Relaxed structures: RbBiS2

In RbBiS2, every S atom was replaced by Se or Te. Each began in the structure of RbBiS2, and the atoms and the lattice relaxed within its symmetry.

RbBiS2 (R-3m), relaxed in WC (GPAW):
{"group": "R-3m", "cell": {"a": 4.12, "c": 22.889}, "sites": [["Bi", "3a", 0, 0, 0], ["Rb", "3b", 0, 0, 0.5], ["S", "6c", 0, 0, 0.2655]]}

RbBiS2 (R-3m), relaxed in rSCAN (VASP):
{"group": "R-3m", "cell": {"a": 4.157, "c": 23.1}, "sites": [["Bi", "3a", 0, 0, 0], ["Rb", "3b", 0, 0, 0.5], ["S", "6c", 0, 0, 0.266]]}

RbBiS2 (R-3m), relaxed in vdW-DF2 (SIESTA):
{"group": "R-3m", "cell": {"a": 4.335, "c": 23.395}, "sites": [["Bi", "3a", 0, 0, 0], ["Rb", "3b", 0, 0, 0.5], ["S", "6c", 0, 0, 0.264]]}

RbBiSe2 (R-3m), relaxed in PBEsol (VASP):
{"group": "R-3m", "cell": {"a": 4.273, "c": 23.8}, "sites": [["Bi", "3a", 0, 0, 0], ["Rb", "3b", 0, 0, 0.5], ["Se", "6c", 0, 0, 0.2649]]}

RbBiSe2 (R-3m), relaxed in vdW-DF2 (SIESTA):
{"group": "R-3m", "cell": {"a": 4.512, "c": 24.315}, "sites": [["Bi", "3a", 0, 0, 0], ["Rb", "3b", 0, 0, 0.5], ["Se", "6c", 0, 0, 0.2633]]}

RbBiTe2 (R-3m), relaxed in WC (GPAW):
{"group": "R-3m", "cell": {"a": 4.532, "c": 25.449}, "sites": [["Bi", "3a", 0, 0, 0], ["Rb", "3b", 0, 0, 0.5], ["Te", "6c", 0, 0, 0.2651]]}

RbBiTe2 (R-3m), relaxed in rSCAN (VASP):
{"group": "R-3m", "cell": {"a": 4.604, "c": 25.693}, "sites": [["Bi", "3a", 0, 0, 0], ["Rb", "3b", 0, 0, 0.5], ["Te", "6c", 0, 0, 0.2654]]}

RbBiTe2 (R-3m), relaxed in vdW-DF2 (SIESTA):
{"group": "R-3m", "cell": {"a": 4.8, "c": 26.002}, "sites": [["Bi", "3a", 0, 0, 0], ["Rb", "3b", 0, 0, 0.5], ["Te", "6c", 0, 0, 0.2631]]}

RbBiSe2 (R-3m), held on the lattice of RbBiS2, relaxed in PBEsol (VASP):
{"group": "R-3m", "cell": {"a": 4.12, "c": 22.878}, "sites": [["Bi", "3a", 0, 0, 0], ["Rb", "3b", 0, 0, 0.5], ["Se", "6c", 0, 0, 0.2617]]}

RbBiSe2 (R-3m), held on the lattice of RbBiS2, relaxed in vdW-DF2 (SIESTA):
{"group": "R-3m", "cell": {"a": 4.336, "c": 23.394}, "sites": [["Bi", "3a", 0, 0, 0], ["Rb", "3b", 0, 0, 0.5], ["Se", "6c", 0, 0, 0.2606]]}
